Computed properties of Sn3Ge2C (Imm2)

Sn3Ge2C was modelled from Sn3Ge2Si (Imm2; itself made from Ge by substitution) by replacing Si by C.

GPAW relaxed the cell in PBEsol, with GPAW's PBE PAW data sets, plane waves to 550 eV, Gaussian smearing of 0.1 eV. A copy was also relaxed with the machine-learned potential PET-OMat-S.

Computing times, on virtual CPUs of a shared server
Method | k-points | One run
PBEsol (GPAW) | 9×9×9 | 2.5 min on 6 CPUs
revTPSS (VASP) | 9×9×9 | not given
PET-OMat-S | n/a | under 1 s on 1 CPU
One run is the wall time to compute the 6-atom cell from scratch, at fixed geometry with those k-points, plus any analysis of its bands, orbitals and charges, which differs between methods.

The density of states is a broadened average over interpolated bands, and can be 20% or more from the value at the Fermi level itself. The formation energy's elemental references include diamond-cubic C.

Formation energy (eV/atom): PBEsol gives 0.365, PET-OMat-S gives 0.379
Volume per atom (Å³): PBEsol gives 23.53, PET-OMat-S gives 24.61
Bulk modulus (GPa): PET-OMat-S gives 57
Density of states at E_F (states/eV per atom): PBEsol gives 0.11

It has no band gap in PBEsol.

At 0 K, PET-OMat-S finds no imaginary vibration in a supercell of 24 atoms. In PBEsol it is unstable against its elements.

data_Sn3Ge2C
_symmetry_space_group_name_H-M 'Imm2'
_symmetry_Int_Tables_number 44
_cell_length_a 4.026
_cell_length_b 12.047
_cell_length_c 5.82
_cell_angle_alpha 90
_cell_angle_beta 90
_cell_angle_gamma 90
loop_
_atom_site_label
_atom_site_fract_x
_atom_site_fract_y
_atom_site_fract_z
C1 0 0.5 0.2282
Ge1 0 0.3617 0.0399
Sn1 0 0.1697 0.2589
Sn2 0 0 0.9244